Computed properties of SrPd2AsP (I4mm)

SrPd2AsP was modelled from SrPd2AsSb (I4mm; itself made from SrPd2As2 by substitution) by replacing Sb by P.

Method
We optimised the atoms and lattice with plane-wave PBE in VASP, keeping the symmetry. For comparison we relaxed it with the machine-learned potential MACE-MPA-0.

Computing times, on virtual CPUs of a shared server
Method | k-points | One run
PBE (VASP) | 9×9×9 | 72 s on 1 CPU
r2SCAN (VASP) | 9×9×9 | 3.3 min on 1 CPU
MACE-MPA-0 | n/a | under 1 s on 1 CPU
One run is the wall time to compute the 5-atom cell from scratch, at fixed geometry with those k-points, plus any analysis of its bands, orbitals and charges, which differs between methods.

The density of states is a broadened average over interpolated bands, and can be 20% or more from the value at the Fermi level itself. The formation energy's elemental references include orthorhombic P.

Structure
The crystal is tetragonal (I4mm). Its primitive cell in extended XYZ format, in Å:
5
Lattice="-4.3459 0 0 0 4.3459 0 2.1729 -2.1729 -5.0714" pbc="T T T"
As -2.173 2.173 -1.152
Sr 0 0 -0.001
Pd -2.173 0 -2.604
Pd 0 2.173 -2.604
P 0 0 -3.782

Stability
At 0 K, MACE-MPA-0 finds no imaginary vibration in a supercell of 40 atoms.

Properties
Method | Formation energy (eV/atom) | Volume per atom (Å³) | Bulk modulus (GPa) | Density of states within 0.4 eV of E_F (states/eV per atom)
PBE | −0.792 | 19.16 | n/a | 0.42
MACE-MPA-0 | −0.795 | 19.16 | 82 | n/a

It has no band gap in PBE.